Relaxed structures: Cu2CdSnSSe3

In Cu2CdSnSSe3, every Cd atom was replaced by Mg, Ca or Mn. Each began in the structure of Cu2CdSnSSe3, and the atoms and the lattice relaxed within its symmetry.

Cu2CdSnSSe3 (Cm), relaxed in PBE0+SOC:
{"group": "Cm", "cell": {"a": 8.193, "b": 8.224, "c": 6.978, "beta": 125.6}, "sites": [["Cd", "2a", 0.0141, 0.5, 0.5204], ["Cu", "4b", 0, 0.2357, 0.9998], ["S", "2a", 0.3987, 0.5, 0.7787], ["Se", "2a", 0.3851, 0, 0.7927], ["Se", "4b", 0.3676, 0.2564, 0.2372], ["Sn", "2a", 0.0025, 0, 0.514]]}

Cu2MgSnSSe3 (Cm), relaxed in r2SCAN+rVV10:
{"group": "Cm", "cell": {"a": 8.06, "b": 8.073, "c": 6.896, "beta": 125.59}, "sites": [["Cu", "4b", 0.4987, 0.2643, 0.9991], ["Mg", "2a", 0.0179, 0.5, 0.5239], ["S", "2a", 0.3921, 0.5, 0.78], ["Se", "2a", 0.3922, 0, 0.7918], ["Se", "4b", 0.3673, 0.2478, 0.2366], ["Sn", "2a", 0.0014, 0, 0.5127]]}

Cu2CaSnSSe3 (Cm), relaxed in r2SCAN+rVV10:
{"group": "Cm", "cell": {"a": 8.713, "b": 8.461, "c": 6.812, "beta": 128.96}, "sites": [["Ca", "2a", 0.4664, 0, 0.4494], ["Cu", "4b", 0.0022, 0.2373, 0.0032], ["S", "2a", 0.0757, 0, 0.2032], ["Se", "2a", 0.1248, 0.5, 0.1951], ["Se", "4b", 0.1464, 0.2372, 0.7868], ["Sn", "2a", 0.0004, 0, 0.4926]]}

Cu2CaSnSSe3 (Cm), relaxed in PBE0+SOC:
{"group": "Cm", "cell": {"a": 8.746, "b": 8.58, "c": 6.875, "beta": 128.84}, "sites": [["Ca", "2a", 0.4719, 0, 0.4574], ["Cu", "4b", 0.0006, 0.2369, 0.0019], ["S", "2a", 0.0797, 0, 0.2109], ["Se", "2a", 0.128, 0.5, 0.1984], ["Se", "4b", 0.1418, 0.2336, 0.7794], ["Sn", "2a", 0.4998, 0.5, 0.4908]]}

Cu2MnSnSSe3 (Cm), spin-polarized, relaxed in PBEsol:
{"group": "Cm", "cell": {"a": 7.943, "b": 7.955, "c": 6.83, "beta": 125.46}, "sites": [["Cu", "4b", 0.4973, 0.2632, 0.999], ["Mn", "2a", 0.0216, 0.5, 0.5257], ["S", "2a", 0.3822, 0.5, 0.7804], ["Se", "2a", 0.4019, 0, 0.7881], ["Se", "4b", 0.3675, 0.2362, 0.2379], ["Sn", "2a", 0.0002, 0, 0.5118]]}

Cu2MnSnSSe3 (Cm), spin-polarized, relaxed in r2SCAN+rVV10:
{"group": "Cm", "cell": {"a": 8.005, "b": 8.017, "c": 6.873, "beta": 125.45}, "sites": [["Cu", "4b", 0.4976, 0.2639, 0.9989], ["Mn", "2a", 0.0205, 0.5, 0.5255], ["S", "2a", 0.3885, 0.5, 0.7786], ["Se", "2a", 0.3948, 0, 0.7885], ["Se", "4b", 0.3677, 0.2437, 0.2387], ["Sn", "2a", 0.0012, 0, 0.5121]]}

Cu2MnSnSSe3 (Cm), spin-polarized, relaxed in HSE06:
{"group": "Cm", "cell": {"a": 8.104, "b": 8.124, "c": 6.943, "beta": 125.47}, "sites": [["Cu", "4b", 0.4984, 0.2638, 0.9995], ["Mn", "2a", 0.0191, 0.5, 0.5245], ["S", "2a", 0.3897, 0.5, 0.7724], ["Se", "2a", 0.3882, 0, 0.7849], ["Se", "4b", 0.3701, 0.2485, 0.2434], ["Sn", "2a", 0.0016, 0, 0.5122]]}

Cu2MgSnSSe3 (Cm), held on the lattice of Cu2CdSnSSe3, relaxed in r2SCAN:
{"group": "Cm", "cell": {"a": 8.173, "b": 8.183, "c": 6.966, "beta": 125.61}, "sites": [["Cu", "4b", 0.4989, 0.2645, 0.9992], ["Mg", "2a", 0.018, 0.5, 0.5233], ["S", "2a", 0.3924, 0.5, 0.7795], ["Se", "2a", 0.3905, 0, 0.7904], ["Se", "4b", 0.3676, 0.2491, 0.2376], ["Sn", "2a", 0.0017, 0, 0.5132]]}

Cu2MgSnSSe3 (Cm), held on the lattice of Cu2CdSnSSe3, relaxed in PBEsol:
{"group": "Cm", "cell": {"a": 8.104, "b": 8.111, "c": 6.918, "beta": 125.54}, "sites": [["Cu", "4b", 0.4991, 0.2641, 0.9991], ["Mg", "2a", 0.0186, 0.5, 0.5244], ["S", "2a", 0.3944, 0.5, 0.7847], ["Se", "2a", 0.3933, 0, 0.7956], ["Se", "4b", 0.3651, 0.248, 0.2321], ["Sn", "2a", 0.0011, 0, 0.5127]]}

Cu2MgSnSSe3 (Cm), held on the lattice of Cu2CdSnSSe3, relaxed in r2SCAN+rVV10:
{"group": "Cm", "cell": {"a": 8.132, "b": 8.146, "c": 6.929, "beta": 125.62}, "sites": [["Cu", "4b", 0.4989, 0.2643, 0.9991], ["Mg", "2a", 0.0181, 0.5, 0.5236], ["S", "2a", 0.3924, 0.5, 0.7801], ["Se", "2a", 0.3913, 0, 0.7913], ["Se", "4b", 0.3672, 0.2487, 0.2368], ["Sn", "2a", 0.0017, 0, 0.513]]}

Cu2MgSnSSe3 (Cm), held on the lattice of Cu2CdSnSSe3, relaxed in HSE06:
{"group": "Cm", "cell": {"a": 8.206, "b": 8.232, "c": 6.986, "beta": 125.64}, "sites": [["Cu", "4b", 0.4988, 0.264, 0.9995], ["Mg", "2a", 0.0181, 0.5, 0.5231], ["S", "2a", 0.3914, 0.5, 0.7727], ["Se", "2a", 0.386, 0, 0.7853], ["Se", "4b", 0.3703, 0.2512, 0.2434], ["Sn", "2a", 0.0019, 0, 0.5129]]}
